Crystal record: TaPt2Ni (Pmmn)

The starting structure is a calculated one, made by putting other elements into a structure from the Materials Project or the Crystallography Open Database and relaxing it with the learned potential PET-OMat.

Method
We optimised the atoms and lattice with plane-wave r2SCAN in our DFT code, keeping the symmetry. We then ran the hybrid HSE06 (our DFT code) and the hybrid HSEsol+SOC (our DFT code) on the result. For comparison we relaxed it with PBEsol (our DFT code).

Computing times, on virtual CPUs of a shared AMD EPYC server
Method | k-points | One run
r2SCAN (our DFT code) | 8×7×8 | 84 s on 1 CPU
r2SCAN (VASP) | 8×7×8 | not given
PBEsol (our DFT code) | 8×7×8 | 53 s on 1 CPU
r2SCAN+rVV10 (our DFT code) | 8×7×8 | 56 s on 1 CPU
HSE06 (our DFT code) | 8×7×8 | 2.5 min on 8 CPUs
HSEsol+SOC (our DFT code) | 8×7×8 | 8 min on 16 CPUs
PBEsol+DMFT (w2dynamics) | 8×8×6 | not given
One run is the wall time to compute the 8-atom cell from scratch, at fixed geometry with those k-points, plus any analysis of its bands, orbitals and charges, which differs between methods. DMFT's k-points and times are for primitive cells, which can have fewer atoms, and one run covers its bands and all the iterations of its loop.

The properties listed below are for a state with no moment on Ni. HSE06 tends to make a metal's bands too wide and its moments too large, so a GGA is often nearer to measurement. HSEsol+SOC tends to make a metal's bands too wide and its moments too large, so a GGA is often nearer to measurement. HSEsol is HSE06's screened hybrid on PBEsol in place of PBE. The density of states is a broadened average over interpolated bands, and can be 20% or more from the value at the Fermi level itself.

Structure
The crystal is orthorhombic, Pmmn (No. 59, origin choice 1), with a = 4.439 Å, b = 5.433 Å, c = 4.802 Å. Its sites are Ni 2b (1/2, 0, 0.167); Ta 2a (0, 0, 0.847); Pt 4e (0, 0.249, 0.325).

Properties
Formation energy (eV/atom): r2SCAN gives −0.698, PBEsol gives −0.691
Volume per atom (Å³): r2SCAN gives 14.47, PBEsol gives 14.28
Bulk modulus (GPa): PBEsol gives 278
Density of states at E_F (states/eV per atom): r2SCAN gives 0.49, HSE06 gives 0.34, PBEsol gives 0.50, HSEsol+SOC gives 0.35
Shear modulus (GPa): PBEsol gives 105
Debye temperature from elasticity (K): PBEsol gives 330
Highest phonon at Γ (cm⁻¹): PBEsol gives 209

It has no band gap in r2SCAN, and the states at the Fermi level are mainly Ni d and Pt d. It has none in HSE06 or HSEsol+SOC either. The force field EAM disagrees on the shear modulus, giving 50 GPa. Dynamical mean-field theory (PBEsol+DMFT in w2dynamics; U = 8.5 eV and J = 0.93 eV on Ni d) describes the paramagnet at 600 K. Such results depend on U and J. The paramagnet is a Fermi liquid. It has a mass enhancement of 1.2 and no large unscreened d moment.

Stability
At 0 K, PBEsol finds no imaginary vibration at the zone centre.